Relaxed structures: AlCu2GaO4

One point defect at a time was put into AlCu2GaO4: Al vacancy; Ga vacancy. The perfect cell has 32 atoms. Its lattice was held, and the atoms relaxed.

A neutral Al vacancy in AlCu2GaO4 (P-3m1), 32-atom cell, spin-polarized, relaxed in PBEsol (VASP):
{"group": "P-3m1", "cell": {"a": 5.823, "c": 11.368}, "sites": [["Al", "3e", 0, 0.5, 0], ["Cu", "2d", "1/3", "2/3", 0.7528], ["Cu", "6i", 0.1763, 0.3525, 0.244], ["Ga", "1b", 0, 0, 0.5], ["Ga", "3f", 0, 0.5, 0.5], ["O", "2d", "1/3", "2/3", 0.5905], ["O", "2d", "1/3", "2/3", 0.9118], ["O", "6i", 0.1665, 0.333, 0.408], ["O", "6i", 0.1817, 0.3633, 0.0879]]}
